Ca3PtCrO6 (C2/c)

The starting structure is that of Ca3CoRhO6 (R-3c), with Co replaced by Cr, and Rh replaced by Pt.

Method
VASP relaxed the atoms and the lattice in PBE+U, with PBE PAW potentials (O, Ca_pv, Cr_pv, Pt), a 520 eV cutoff, Gaussian smearing of 0.05 eV, U = 3.7 eV on Cr d and 4×4×4 k-points along the computed cell's own vectors. r2SCAN was run once at that geometry, with no U, from the same starting spins. Its potential for Cr has the 3p shell in the core. The spins are collinear and spin–orbit coupling is left out, so no moment has an orbital part. An atom's moment is the part within a sphere round it, so the atoms' moments needn't add up to the cell's. In a test, such moments on V to Ni lay typically 0.2 to 0.4 μB from measured ordered moments. In a test, a search of spin orders like the one below ended with antiparallel spins for three in four known antiferromagnets, and with parallel ones for seven in eight ferromagnets.

Computing times, on virtual CPUs of a shared server
Method | k-points | Work | Runs | Total CPU time
PBE+U (VASP) | 4×4×4 | 1 cell of 22 atoms, relaxed | 14 | 8.2 h
r2SCAN (VASP) | 4×4×4 | 1 cell of 22 atoms, fixed geometry | 1 | 73 min
A total includes any relaxation, mostly from another method's geometry, and further runs for band edges, spin states, other properties or references, whose cells and meshes can differ.

The PBE+U formation energy is against the pure elements, each relaxed by the same method but with no U on Cr. It includes the fitted corrections of Wang et al. (2021) that the Materials Project uses: −0.687 eV for each O and −1.999 eV for each Cr. In a test on known compounds, such values lay typically 0.05 eV per atom from measured enthalpies, and over 0.18 in one case of ten. It doesn't show whether the crystal is stable against other compounds.

Structure
The crystal is monoclinic (C2/c). Its 22-atom cell in POSCAR format:
Ca3PtCrO6
1.0
4.6677 2.6938 3.7516
-4.6677 2.6938 3.7516
0 -5.3815 3.7472
O Ca Cr Pt
12 6 2 2
Direct
0.5283 0.4091 0.2037
0.2041 0.5728 0.4351
0.4041 0.2069 0.5491
0.0726 0.7042 0.9351
0.909 0.0285 0.7037
0.7067 0.9042 0.0491
0.4696 0.5891 0.7967
0.7938 0.4254 0.5653
0.5938 0.7913 0.4514
0.9253 0.294 0.0653
0.0889 0.9697 0.2967
0.2912 0.094 0.9514
0.6115 0.2593 0.8808
0.8995 0.5985 0.2502
0.2387 0.8865 0.6196
0.0984 0.3997 0.7502
0.7592 0.1117 0.3808
0.3864 0.7389 0.1196
0.291 0.207 0.2502
0.7068 0.7912 0.7502
0.4989 0.4991 0.5002
0.9989 0.9991 0.0002

Spin moments in μB, in the same order of atoms:
PBE+U: −0.01 0.02 0.00 0.02 −0.01 0.00 −0.01 0.02 0.00 0.02 −0.01 0.00 0.01 0.00 0.01 0.00 0.01 0.01 3.68 3.68 0.03 0.03
r2SCAN: 0.00 0.02 0.01 0.02 0.00 0.01 0.00 0.02 0.01 0.02 0.00 0.01 0.02 0.00 0.02 0.00 0.02 0.02 3.63 3.63 0.04 0.04

Results
Net spin moment of the 22-atom cell: PBE+U gives 8.00 μB, r2SCAN gives 8.00 μB
Formation energy: PBE+U gives −2.470 eV/atom
Volume: PBE+U gives 12.85 Å³ per atom

In PBE+U the state given has parallel spins, and a gap at the computed k-points. Its spins started with sizes of 4 μB on Cr. The crystal was first relaxed from a start with parallel spins, and one other pattern of signs was then tried at that geometry. The first state was taken further. The other had antiparallel spins that cancel, and lay within 1 meV per atom of Cr of it, above or below. So small a difference leaves the true order open. While the symmetry was kept, the lowest of these states had partly filled d levels and no gap. So it was relaxed again with no symmetry, which lets the d orbitals fill otherwise. That lowered it by 74 meV per atom, and gave the structure and values here. The orders weren't compared again. Any distortions of under 0.02 Å were then averaged out. The crystal started in the space group R-3c and ended in C2/c. That change may belong to this one state at 0 K, and need not be seen in a sample.